Relaxed structures: Co2Al2Si

In Co2Al2Si, every Co atom was replaced by Mn, Fe or Rh. Each began in the structure of Co2Al2Si, and the atoms and the lattice relaxed within its symmetry.

Co2Al2Si (P-3m1), relaxed in PBEsol (our DFT code):
{"group": "P-3m1", "cell": {"a": 3.856, "c": 4.908}, "sites": [["Al", "2d", "1/3", "2/3", 0.6436], ["Co", "2d", "1/3", "2/3", 0.1378], ["Si", "1a", 0, 0, 0]]}

Co2Al2Si (P-3m1), relaxed in mBEEF (VASP):
{"group": "P-3m1", "cell": {"a": 3.837, "c": 4.892}, "sites": [["Al", "2d", "1/3", "2/3", 0.6445], ["Co", "2d", "1/3", "2/3", 0.1375], ["Si", "1a", 0, 0, 0]]}

Co2Al2Si (P-3m1), relaxed in HSE06 (our DFT code):
{"group": "P-3m1", "cell": {"a": 3.836, "c": 4.901}, "sites": [["Al", "2d", "1/3", "2/3", 0.6462], ["Co", "2d", "1/3", "2/3", 0.1378], ["Si", "1a", 0, 0, 0]]}

Mn2Al2Si (P-3m1), spin-polarized, relaxed in PBEsol (our DFT code):
{"group": "P-3m1", "cell": {"a": 3.994, "c": 5.005}, "sites": [["Al", "2d", "1/3", "2/3", 0.6278], ["Mn", "2d", "1/3", "2/3", 0.1143], ["Si", "1a", 0, 0, 0]]}

Mn2Al2Si (P-3m1), spin-polarized, relaxed in mBEEF (VASP):
{"group": "P-3m1", "cell": {"a": 4.012, "c": 5.101}, "sites": [["Al", "2d", "1/3", "2/3", 0.6296], ["Mn", "2d", "1/3", "2/3", 0.1188], ["Si", "1a", 0, 0, 0]]}

Mn2Al2Si (P-3m1), spin-polarized, relaxed in HSE06 (our DFT code) (doubtful):
{"group": "P-3m1", "cell": {"a": 4.154, "c": 5.285}, "sites": [["Al", "2d", "1/3", "2/3", 0.631], ["Mn", "2d", "1/3", "2/3", 0.14], ["Si", "1a", 0, 0, 0]]}

Fe2Al2Si (P-3m1), relaxed in PBEsol (our DFT code):
{"group": "P-3m1", "cell": {"a": 3.891, "c": 4.915}, "sites": [["Al", "2d", "1/3", "2/3", 0.636], ["Fe", "2d", "1/3", "2/3", 0.1286], ["Si", "1a", 0, 0, 0]]}

Fe2Al2Si (P-3m1), relaxed in mBEEF (VASP):
{"group": "P-3m1", "cell": {"a": 3.874, "c": 4.895}, "sites": [["Al", "2d", "1/3", "2/3", 0.6374], ["Fe", "2d", "1/3", "2/3", 0.1303], ["Si", "1a", 0, 0, 0]]}

Fe2Al2Si (P-3m1), relaxed in HSE06 (our DFT code):
{"group": "P-3m1", "cell": {"a": 3.87, "c": 4.888}, "sites": [["Al", "2d", "1/3", "2/3", 0.6389], ["Fe", "2d", "1/3", "2/3", 0.1314], ["Si", "1a", 0, 0, 0]]}

Rh2Al2Si (P-3m1), relaxed in PBEsol (our DFT code):
{"group": "P-3m1", "cell": {"a": 4.047, "c": 5.178}, "sites": [["Al", "2d", "1/3", "2/3", 0.638], ["Rh", "2d", "1/3", "2/3", 0.1488], ["Si", "1a", 0, 0, 0]]}

Rh2Al2Si (P-3m1), relaxed in mBEEF (VASP):
{"group": "P-3m1", "cell": {"a": 4.034, "c": 5.162}, "sites": [["Al", "2d", "1/3", "2/3", 0.6394], ["Rh", "2d", "1/3", "2/3", 0.1492], ["Si", "1a", 0, 0, 0]]}

Rh2Al2Si (P-3m1), relaxed in HSE06 (our DFT code):
{"group": "P-3m1", "cell": {"a": 4.04, "c": 5.181}, "sites": [["Al", "2d", "1/3", "2/3", 0.6386], ["Rh", "2d", "1/3", "2/3", 0.1492], ["Si", "1a", 0, 0, 0]]}

Rh2Al2Si (P-3m1), held on the lattice of Co2Al2Si, relaxed in r2SCAN (our DFT code):
{"group": "P-3m1", "cell": {"a": 3.861, "c": 4.906}, "sites": [["Al", "2d", "1/3", "2/3", 0.6375], ["Rh", "2d", "1/3", "2/3", 0.1534], ["Si", "1a", 0, 0, 0]]}

Rh2Al2Si (P-3m1), held on the lattice of Co2Al2Si, relaxed in PBEsol (our DFT code):
{"group": "P-3m1", "cell": {"a": 3.856, "c": 4.908}, "sites": [["Al", "2d", "1/3", "2/3", 0.6366], ["Rh", "2d", "1/3", "2/3", 0.1524], ["Si", "1a", 0, 0, 0]]}

Rh2Al2Si (P-3m1), held on the lattice of Co2Al2Si, relaxed in mBEEF (VASP):
{"group": "P-3m1", "cell": {"a": 3.837, "c": 4.892}, "sites": [["Al", "2d", "1/3", "2/3", 0.6376], ["Rh", "2d", "1/3", "2/3", 0.1528], ["Si", "1a", 0, 0, 0]]}

Rh2Al2Si (P-3m1), held on the lattice of Co2Al2Si, relaxed in HSE06 (our DFT code):
{"group": "P-3m1", "cell": {"a": 3.836, "c": 4.9}, "sites": [["Al", "2d", "1/3", "2/3", 0.6369], ["Rh", "2d", "1/3", "2/3", 0.1531], ["Si", "1a", 0, 0, 0]]}
